Relaxed structures: PbBiO2Cl

In PbBiO2Cl, one Bi atom in 8 was replaced by Ge or As. All runs used one cell of 40 atoms, in which the atoms and the lattice relaxed.

PbBiO2Cl (P21/m), relaxed in HSE06:
{"group": "P2_1/m", "cell": {"a": 5.648, "b": 5.581, "c": 6.904, "beta": 114.14}, "sites": [["Bi", "2e", 0.4134, 0.25, 0.8268], ["Cl", "2e", 0.2451, 0.75, 0.4899], ["O", "4f", 0.2646, 0, 0], ["Pb", "2e", 0.1056, 0.25, 0.2113]]}

PbBiO2Cl (started in P21/m), relaxed in PBEsol (doubtful: it relaxed to a cell whose proportions differ from the given one's by over 8%):
{"group": "Cmcm", "cell": {"a": 5.614, "b": 12.263, "c": 5.567}, "sites": [["Bi", "4c", 0, 0.4092, 0.75], ["Cl", "4c", 0, 0.2453, 0.25], ["O", "8e", 0.2383, 0.5, 0], ["Pb", "4c", 0, 0.1084, 0.75]]}

PbBiO2Cl (P21/m), relaxed in r2SCAN:
{"group": "P2_1/m", "cell": {"a": 5.649, "b": 5.592, "c": 6.859, "beta": 114.32}, "sites": [["Bi", "2e", 0.4118, 0.25, 0.8236], ["Cl", "2e", 0.2451, 0.75, 0.4901], ["O", "4f", 0.2634, 0, 0], ["Pb", "2e", 0.1064, 0.25, 0.2128]]}

PbBiO2Cl (P21/m), relaxed in r2SCAN+rVV10:
{"group": "P2_1/m", "cell": {"a": 5.619, "b": 5.569, "c": 6.766, "beta": 114.53}, "sites": [["Bi", "2e", 0.4101, 0.25, 0.8201], ["Cl", "2e", 0.2455, 0.75, 0.4909], ["O", "4f", 0.2627, 0, 0], ["Pb", "2e", 0.1076, 0.25, 0.2153]]}

Ge substituting for Bi in PbBiO2Cl (P21/m), 1 in 8, spin-polarized, relaxed in HSE06:
40
Lattice="2.8142 6.3151 5.5482 -2.8142 -6.3151 5.5482 11.2617 -0.0023 0" pbc="T T T"
O 1.543 0.067 0.086
O 4.069 0.053 0.082
Bi 8.453 -1.125 1.387
Ge 2.805 -0.543 1.387
Pb 5.675 1.373 1.387
Pb 11.213 1.363 1.387
O 1.543 0.067 2.688
O 4.069 0.053 2.692
O 7.121 -0.031 2.772
O 9.788 -0.019 2.767
Cl 8.443 -3.221 4.15
Pb 0.038 -1.347 4.117
Pb 5.596 -1.34 4.124
Cl 5.628 2.977 4.122
Cl 2.814 -3.338 4.2
Bi 2.821 1.136 4.192
Bi 8.443 1.057 4.184
Cl 11.257 3.094 4.172
O 9.776 -0.066 5.535
O 1.492 -0.019 5.517
O 4.146 0.006 5.526
O 7.112 -0.041 5.543
O 9.935 6.284 5.55
O 12.603 6.296 5.555
Cl 0.021 -3.052 6.935
Cl 5.618 -3.054 6.935
Bi 2.828 -1.088 6.935
Bi 8.434 -1.144 6.935
Pb 11.231 1.305 6.935
Pb 5.662 1.394 6.935
Cl 2.749 3.053 6.935
Cl 8.512 3.052 6.935
O 9.776 -0.066 8.335
O 4.146 0.006 8.345
O 7.112 -0.041 8.328
O 1.492 -0.019 8.353
Pb 5.596 -1.34 9.746
Bi 2.821 1.136 9.678
Bi 8.443 1.057 9.687
Pb 0.038 -1.347 9.753

Ge substituting for Bi in PbBiO2Cl (P21/m), 1 in 8, spin-polarized, relaxed in PBEsol (doubtful: it relaxed to a cell whose proportions differ from the given one's by over 8%):
40
Lattice="2.7986 6.1366 5.5377 -2.7986 -6.1366 5.5377 11.1942 0.0001 0" pbc="T T T"
O 1.519 0.039 0.081
O 4.062 0.028 0.077
Bi 8.401 -1.145 1.384
Ge 2.79 -0.596 1.384
Pb 5.637 1.358 1.384
Pb 11.15 1.352 1.384
O 1.519 0.039 2.688
O 4.062 0.028 2.691
O 7.062 -0.026 2.768
O 9.744 -0.016 2.763
Cl 8.397 -3.126 4.144
Pb 0.035 -1.348 4.113
Pb 5.564 -1.335 4.121
Cl 5.597 2.919 4.107
Cl 2.799 -3.218 4.199
Bi 2.802 1.145 4.181
Bi 8.392 1.086 4.173
Cl 11.196 3.011 4.162
O 9.732 -0.058 5.525
O 1.467 -0.019 5.51
O 4.141 0.015 5.52
O 7.05 -0.024 5.535
O 9.86 6.111 5.539
O 12.542 6.12 5.543
Cl 0.011 -2.985 6.922
Cl 5.585 -2.988 6.922
Bi 2.816 -1.108 6.922
Bi 8.379 -1.149 6.922
Pb 11.168 1.303 6.922
Pb 5.623 1.411 6.922
Cl 2.735 2.989 6.922
Cl 8.463 3 6.922
O 9.732 -0.058 8.32
O 1.467 -0.019 8.335
O 4.141 0.015 8.324
O 7.05 -0.024 8.31
Pb 0.035 -1.348 9.732
Pb 5.564 -1.335 9.723
Bi 2.802 1.145 9.664
Bi 8.392 1.086 9.671

Ge substituting for Bi in PbBiO2Cl (P21/m), 1 in 8, spin-polarized, relaxed in r2SCAN:
40
Lattice="2.8152 6.2558 5.5595 -2.8152 -6.2558 5.5595 11.2621 -0.0006 0" pbc="T T T"
O 1.539 0.046 0.087
O 4.076 0.037 0.083
Bi 8.452 -1.136 1.39
Ge 2.808 -0.574 1.39
Pb 5.673 1.361 1.39
Pb 11.217 1.353 1.39
O 1.539 0.046 2.693
O 4.076 0.037 2.697
O 7.113 -0.027 2.778
O 9.795 -0.018 2.773
Pb 0.037 -1.351 4.126
Pb 5.596 -1.339 4.133
Cl 5.632 2.972 4.132
Cl 2.816 -3.284 4.208
Cl 8.445 -3.186 4.16
Bi 2.819 1.136 4.196
Bi 8.444 1.072 4.19
Cl 11.26 3.069 4.179
O 9.782 -0.06 5.547
O 1.484 -0.019 5.53
O 4.155 0.011 5.539
O 7.103 -0.03 5.555
O 9.928 6.228 5.561
O 12.61 6.237 5.566
Cl 0.017 -3.03 6.949
Cl 5.618 -3.034 6.949
Bi 2.831 -1.099 6.949
Bi 8.431 -1.146 6.949
Pb 11.233 1.301 6.949
Pb 5.659 1.402 6.949
Cl 2.757 3.05 6.949
Cl 8.505 3.055 6.949
O 7.103 -0.03 8.344
O 9.782 -0.06 8.352
O 1.484 -0.019 8.369
O 4.155 0.011 8.36
Bi 2.819 1.136 9.703
Bi 8.444 1.072 9.708
Pb 0.037 -1.351 9.773
Pb 5.596 -1.339 9.765

Ge substituting for Bi in PbBiO2Cl (P21/m), 1 in 8, spin-polarized, relaxed in r2SCAN+rVV10:
40
Lattice="2.8002 6.1515 5.5375 -2.8002 -6.1515 5.5375 11.2024 -0.0007 0" pbc="T T T"
O 1.529 0.026 0.085
O 4.059 0.02 0.082
Bi 8.405 -1.139 1.384
Ge 2.796 -0.598 1.384
Pb 5.641 1.348 1.384
Pb 11.162 1.339 1.384
O 1.529 0.026 2.684
O 4.059 0.02 2.687
O 7.071 -0.024 2.767
O 9.745 -0.019 2.763
Cl 8.4 -3.133 4.146
Pb 0.036 -1.349 4.11
Pb 5.568 -1.334 4.12
Cl 5.601 2.946 4.119
Cl 2.8 -3.205 4.188
Bi 2.803 1.131 4.175
Bi 8.401 1.08 4.172
Cl 11.2 3.018 4.16
O 9.734 -0.054 5.526
O 1.472 -0.019 5.51
O 4.138 0.014 5.518
O 7.062 -0.02 5.534
O 9.872 6.127 5.539
O 12.546 6.133 5.543
Cl 0.009 -2.997 6.922
Cl 5.588 -2.999 6.922
Bi 2.819 -1.103 6.922
Bi 8.384 -1.14 6.922
Pb 11.176 1.295 6.922
Pb 5.627 1.41 6.922
Cl 2.755 3.012 6.922
Cl 8.45 3.027 6.922
O 9.734 -0.054 8.318
O 1.472 -0.019 8.334
O 4.138 0.014 8.326
O 7.062 -0.02 8.31
Pb 0.036 -1.349 9.733
Pb 5.568 -1.334 9.723
Bi 2.803 1.131 9.668
Bi 8.401 1.08 9.672

As substituting for Bi in PbBiO2Cl (P21/m), 1 in 8, relaxed in HSE06:
40
Lattice="2.8133 6.3191 5.5392 -2.8133 -6.3191 5.5392 11.2541 -0.0004 0" pbc="T T T"
O 4.046 0.043 0.108
O 1.564 0.054 0.112
Bi 8.452 -1.118 1.385
As 2.805 -0.721 1.385
Pb 5.653 1.373 1.385
Pb 11.227 1.363 1.385
O 4.046 0.043 2.662
O 1.564 0.054 2.658
O 7.117 -0.028 2.77
O 9.787 -0.01 2.763
Cl 8.443 -3.222 4.146
Pb 0.031 -1.347 4.119
Pb 5.601 -1.334 4.129
Cl 5.617 2.965 4.101
Cl 2.804 -3.354 4.208
Bi 2.819 1.14 4.161
Bi 8.437 1.067 4.174
Cl 11.256 3.097 4.163
O 9.767 -0.06 5.524
O 1.49 -0.009 5.498
O 4.145 0.019 5.507
O 7.105 -0.032 5.534
O 9.93 6.291 5.538
O 12.6 6.309 5.546
Cl 0.021 -3.005 6.924
Cl 5.607 -3.027 6.924
Bi 2.826 -1.072 6.924
Bi 8.428 -1.138 6.924
Pb 11.228 1.317 6.924
Pb 5.653 1.41 6.924
Cl 2.732 3.067 6.924
Cl 8.517 3.052 6.924
O 9.767 -0.06 8.324
O 1.49 -0.009 8.35
O 4.145 0.019 8.341
O 7.105 -0.032 8.314
Pb 0.031 -1.347 9.729
Pb 5.601 -1.334 9.719
Bi 2.819 1.14 9.687
Bi 8.437 1.067 9.674

As substituting for Bi in PbBiO2Cl (P21/m), 1 in 8, relaxed in PBEsol (doubtful: it relaxed to a cell whose proportions differ from the given one's by over 8%):
40
Lattice="2.7951 6.1411 5.5281 -2.7951 -6.1411 5.5281 11.1824 -0.0009 0" pbc="T T T"
O 1.538 0.024 0.103
O 4.041 0.015 0.099
Bi 8.395 -1.137 1.382
As 2.789 -0.764 1.382
Pb 5.616 1.362 1.382
Pb 11.157 1.354 1.382
O 1.538 0.024 2.661
O 4.041 0.015 2.665
O 7.053 -0.021 2.764
O 9.737 -0.009 2.759
Cl 8.397 -3.133 4.144
Pb 0.031 -1.346 4.109
Pb 5.562 -1.332 4.119
Cl 5.58 2.91 4.098
Cl 11.192 3.008 4.148
Cl 2.785 -3.231 4.194
Bi 8.383 1.094 4.166
Bi 2.8 1.151 4.152
O 9.721 -0.051 5.515
O 1.463 -0.007 5.492
O 4.137 0.022 5.501
O 7.041 -0.019 5.524
O 9.848 6.12 5.528
O 12.532 6.132 5.533
Cl 0.014 -2.952 6.91
Cl 5.578 -2.973 6.91
Bi 2.81 -1.095 6.91
Bi 8.37 -1.146 6.91
Pb 11.16 1.312 6.91
Pb 5.612 1.42 6.91
Cl 2.731 3.001 6.91
Cl 8.447 3.001 6.91
O 9.721 -0.051 8.305
O 1.463 -0.007 8.328
O 4.137 0.022 8.319
O 7.041 -0.019 8.296
Pb 0.031 -1.346 9.711
Pb 5.562 -1.332 9.701
Bi 8.383 1.094 9.654
Bi 2.8 1.151 9.668

As substituting for Bi in PbBiO2Cl (P21/m), 1 in 8, relaxed in r2SCAN:
40
Lattice="2.813 6.2568 5.5502 -2.813 -6.2568 5.5502 11.2531 -0.0005 0" pbc="T T T"
O 1.558 0.034 0.109
O 4.055 0.025 0.105
Bi 8.448 -1.129 1.388
As 2.806 -0.748 1.388
Pb 5.652 1.364 1.388
Pb 11.227 1.356 1.388
O 1.558 0.034 2.666
O 4.055 0.025 2.67
O 7.107 -0.024 2.775
O 9.791 -0.01 2.769
Pb 0.032 -1.35 4.123
Pb 5.597 -1.335 4.134
Cl 5.618 2.963 4.112
Cl 2.805 -3.293 4.214
Cl 8.442 -3.189 4.155
Bi 2.817 1.142 4.167
Bi 8.437 1.081 4.182
Cl 11.255 3.068 4.17
O 9.773 -0.055 5.536
O 1.482 -0.009 5.511
O 4.153 0.022 5.52
O 7.096 -0.023 5.546
O 9.92 6.233 5.55
O 12.604 6.247 5.556
Cl 0.018 -2.994 6.938
Cl 5.61 -3.016 6.938
Bi 2.828 -1.084 6.938
Bi 8.424 -1.141 6.938
Pb 11.228 1.31 6.938
Pb 5.651 1.414 6.938
Cl 2.743 3.057 6.938
Cl 8.509 3.056 6.938
O 9.773 -0.055 8.339
O 7.096 -0.023 8.33
O 1.482 -0.009 8.364
O 4.153 0.022 8.355
Pb 5.597 -1.335 9.742
Bi 2.817 1.142 9.708
Bi 8.437 1.081 9.694
Pb 0.032 -1.35 9.752

As substituting for Bi in PbBiO2Cl (P21/m), 1 in 8, relaxed in r2SCAN+rVV10:
40
Lattice="2.7989 6.1609 5.5279 -2.7989 -6.1609 5.5279 11.1922 0.0015 0" pbc="T T T"
O 1.547 0.014 0.107
O 4.038 0.01 0.103
Bi 8.401 -1.13 1.382
As 2.794 -0.77 1.382
Pb 11.169 1.345 1.382
Pb 5.619 1.353 1.382
O 1.547 0.014 2.657
O 4.038 0.01 2.661
O 7.064 -0.019 2.763
O 9.74 -0.009 2.759
Cl 8.4 -3.134 4.144
Pb 0.031 -1.347 4.107
Pb 5.567 -1.329 4.119
Bi 2.8 1.138 4.147
Cl 5.588 2.941 4.102
Cl 11.199 3.027 4.148
Cl 2.789 -3.22 4.19
Bi 8.392 1.09 4.164
O 1.469 -0.008 5.491
O 4.134 0.024 5.499
O 7.053 -0.013 5.523
O 9.724 -0.046 5.516
O 9.862 6.142 5.528
O 12.539 6.152 5.533
Cl 0.013 -2.965 6.91
Cl 5.585 -2.988 6.91
Bi 2.814 -1.088 6.91
Bi 8.375 -1.134 6.91
Pb 11.168 1.307 6.91
Pb 5.617 1.425 6.91
Cl 2.748 3.02 6.91
Cl 8.445 3.03 6.91
O 1.469 -0.008 8.328
O 4.134 0.024 8.321
O 7.053 -0.013 8.297
O 9.724 -0.046 8.304
Pb 0.031 -1.347 9.713
Pb 5.567 -1.329 9.701
Bi 2.8 1.138 9.673
Bi 8.392 1.09 9.656
